Monoclinic AgBi2 from first principles

This crystal was derived from AgP2 (P21/c) by replacing P by Sb, then replacing Sb by Bi.

Method
We optimised the atoms and lattice with plane-wave PBEsol in our DFT code, keeping the symmetry. For comparison we relaxed it with the machine-learned potential MACE-MPA-0.

Computing times, on virtual CPUs of a shared Intel Xeon (Granite Rapids) server
Method | k-points | One run
PBEsol (our DFT code) | 5×5×4 | 3.2 min on 1 CPU
rSCAN (VASP) | 5×5×4 | not given
HSEsol (VASP) | 3×3×2 | not given
MACE-MPA-0 | n/a | under 1 s on 1 CPU
One run is the wall time to compute the 12-atom cell from scratch, at fixed geometry with those k-points, plus any analysis of its bands, orbitals and charges, which differs between methods.

An atom moved by 1.2 Å as the cell relaxed, so its bonds may not be those that it was built with. The cell's proportions changed by 88% as it relaxed. To within 0.02 Å, the relaxed crystal has the higher symmetry Cmcm. A machine-learned potential finds that this structure, once disturbed, distorts and gains at least 11 meV per atom. In a test of crystals so near a higher symmetry, about one in twenty had stopped over 1 meV per atom short of its minimum. The density of states is a broadened average over interpolated bands, and can be 20% or more from the value at the Fermi level itself.

Structure
The crystal is monoclinic, P21/m (No. 11), with a = 6.281 Å, b = 4.431 Å, c = 6.281 Å, β = 107.9°. Its sites are Bi 2e (0.148, 1/4, 0.410), 2e (0.412, 3/4, 0.149); Ag 2e (0.101, 1/4, 0.898).

Properties
Property | PBEsol | MACE-MPA-0
Formation energy (eV/atom) | 0.077 | 0.067
Volume per atom (Å³) | 27.73 | 29.49
Bulk modulus (GPa) | n/a | 46
Density of states within 0.4 eV of E_F (states/eV per atom) | 0.40 | n/a

It has no band gap in PBEsol, and the states at the Fermi level are mainly Bi p.

Stability
At 0 K, PBEsol finds almost no stiffness against one strain. In PBEsol it is unstable against its elements.